Computed properties of RbKPtF6 (P312)

This crystal was modelled from RbNaPtF6 (P312) by replacing Na by K.

HSE06: hybrid DFT, gave the structure
r2SCAN: meta-GGA DFT, relaxed for itself
r2SCAN+SOC: meta-GGA DFT, relaxed for itself
SevenNet-0: machine-learned potential, relaxed for itself

Computing times, on virtual CPUs of a shared Intel Xeon server
Method | k-points | One run
HSE06 | 5×5×5 | 3.7 min on 2 CPUs
r2SCAN | 5×5×5 | 1.7 min on 1 CPU
r2SCAN+SOC | 5×5×5 | 4.1 min on 1 CPU
DD-RSH-CAM | 3×3×3 | 2.4 min on 1 CPU
SevenNet-0 | n/a | under 1 s on 1 CPU
One run is the wall time to compute the 9-atom cell from scratch, at fixed geometry with those k-points, plus any analysis of its bands, orbitals and charges, which differs between methods. One run of DD-RSH-CAM leaves out the run for its permittivity.

The crystal is trigonal (P312). Its primitive cell in fractional coordinates:
a, b, c = 6.26, 6.26, 5.553 Å; α, β, γ = 90°, 90°, 120°
F 0.4113 0.0792 0.6982
F 0.9208 0.3321 0.6982
F 0.6679 0.5887 0.6982
F 0.9208 0.5887 0.3018
F 0.6679 0.0792 0.3018
F 0.4113 0.3321 0.3018
K 0.3333 0.6667 0.5
Rb 0 0 0
Pt 0.6667 0.3333 0.5

Rb has 6 F at 2.90 Å; K has 6 F at 2.62 Å; Pt has 6 F at 1.94 Å.

Band gap (eV): HSE06 gives 5.15, r2SCAN gives 3.36, r2SCAN+SOC gives 3.08
Formation energy (eV/atom): HSE06 gives −2.249, r2SCAN gives −2.330, r2SCAN+SOC gives −2.345, SevenNet-0 gives −2.092
Volume per atom (Å³): HSE06 gives 20.94, r2SCAN gives 20.25, r2SCAN+SOC gives 20.28, SevenNet-0 gives 21.34
Bulk modulus (GPa): SevenNet-0 gives 16
Shear modulus (GPa): SevenNet-0 gives 5
Debye temperature from elasticity (K): SevenNet-0 gives 146
Highest TO phonon at Γ (cm⁻¹): HSE06 gives 599, r2SCAN gives 583, SevenNet-0 gives 561

The hybrid DD-RSH-CAM in a DFT program disagrees on the band gap, giving 10.38 eV.

At 0 K, HSE06 finds a vibration that is very soft or unstable.